Crystal record: MnFe2Co2 (P3m1)

The starting structure is that of Fe (P6_3/mmc), with 2/5 of the Fe replaced by Co and 1/5 of the Fe replaced by Mn in one ordered arrangement.

Structure relaxed by PBEsol in our DFT code. Relaxed separately: the machine-learned potential PET-OMat-S.

Computing times, on virtual CPUs of a shared AMD EPYC server
Method | k-points | One run
PBEsol (our DFT code) | 16×16×2 | 76 s on 4 CPUs
r2SCAN (VASP) | 16×16×2 | not given
PET-OMat-S | n/a | under 1 s on 1 CPU
One run is the wall time to compute the 10-atom cell from scratch, at fixed geometry with those k-points, plus any analysis of its bands, orbitals and charges, which differs between methods.

The formation energy's elemental references include antiferromagnetic fcc Mn. The density of states is a broadened average over interpolated bands, and can be 20% or more from the value at the Fermi level itself. Bulk MnFe2Co2 was computed with parallel spins. At its relaxed geometry under PBEsol, one antiparallel start ends within 15 meV per magnetic atom, so the true order is left open.

The crystal is trigonal (P3m1). Its primitive cell in JSON:
{"lattice_angstrom": [[2.4371, 0.0, 0.0], [-1.2185, 2.1106, 0.0], [0.0, 0.0, 19.4218]], "species": ["Mn", "Mn", "Fe", "Fe", "Fe", "Fe", "Co", "Co", "Co", "Co"], "fractional": [[0.0, 0.0, 0.5506], [0.0, 0.0, 0.9495], [0.6667, 0.3333, 0.0474], [0.0, 0.0, 0.3511], [0.0, 0.0, 0.7509], [0.6667, 0.3333, 0.8491], [0.0, 0.0, 0.1492], [0.6667, 0.3333, 0.2511], [0.6667, 0.3333, 0.4509], [0.6667, 0.3333, 0.6501]]}

Property | Method and value
Formation energy (eV/atom) | PBEsol gives 0.006, PET-OMat-S gives 0.048
Bulk modulus (GPa) | PET-OMat-S gives 72
Density of states within 0.4 eV of E_F (states/eV per atom) | PBEsol gives 1.40

The force field MEAM disagrees on the bulk modulus, giving 183 GPa. SCAN+rVV10 in the program VASP has no result, as it failed a test of convergence. The hybrid HSEsol in our DFT code has no result, as its electronic state failed the program's own checks.

At 0 K, PET-OMat-S finds no imaginary vibration at the zone centre.